Relaxed structures: Mo5Ag

A uniaxial stress strained Mo5Ag along [001]. Positive strain is tensile. Indices refer to the conventional cell of the ordered crystal (P2/m). On the cubic axes of the simpler crystal in which Mo and Ag aren't told apart, [001] is of the type <211>. The atoms and the rest of the lattice relaxed, so that the only stress is the imposed one.

Mo5Ag (P2/m), -2% uniaxial strain along [001], relaxed in PBE (VASP):
{"group": "P2/m", "cell": {"a": 2.712, "b": 4.542, "c": 7.8, "beta": 90.81}, "sites": [["Ag", "1c", 0, 0, 0.5], ["Mo", "1b", 0, 0.5, 0], ["Mo", "2m", 0.3393, 0, 0.8393], ["Mo", "2n", 0.3491, 0.5, 0.3218]]}

Mo5Ag (P2/m), -1% uniaxial strain along [001], relaxed in PBE (VASP):
{"group": "P2/m", "cell": {"a": 2.707, "b": 4.519, "c": 7.879, "beta": 91.34}, "sites": [["Ag", "1c", 0, 0, 0.5], ["Mo", "1b", 0, 0.5, 0], ["Mo", "2m", 0.3322, 0, 0.8396], ["Mo", "2n", 0.3565, 0.5, 0.321]]}

Mo5Ag (P2/m), +1% uniaxial strain along [001], relaxed in PBE (VASP):
{"group": "P2/m", "cell": {"a": 2.699, "b": 4.47, "c": 8.039, "beta": 92.52}, "sites": [["Ag", "1c", 0, 0, 0.5], ["Mo", "1b", 0, 0.5, 0], ["Mo", "2m", 0.3162, 0, 0.8404], ["Mo", "2n", 0.3737, 0.5, 0.3194]]}

Mo5Ag (P2/m), +2% uniaxial strain along [001], relaxed in PBE (VASP):
{"group": "P2/m", "cell": {"a": 2.696, "b": 4.445, "c": 8.119, "beta": 93.17}, "sites": [["Ag", "1c", 0, 0, 0.5], ["Mo", "1b", 0, 0.5, 0], ["Mo", "2m", 0.3074, 0, 0.8406], ["Mo", "2n", 0.3836, 0.5, 0.3186]]}

Mo5Ag (P2/m), +2% uniaxial strain along [001], other dimensions held, relaxed in PBE (VASP):
{"group": "P2/m", "cell": {"a": 2.702, "b": 4.495, "c": 8.118, "beta": 91.93}, "sites": [["Ag", "1c", 0, 0, 0.5], ["Mo", "1b", 0, 0.5, 0], ["Mo", "2m", 0.3193, 0, 0.8404], ["Mo", "2n", 0.3695, 0.5, 0.3181]]}
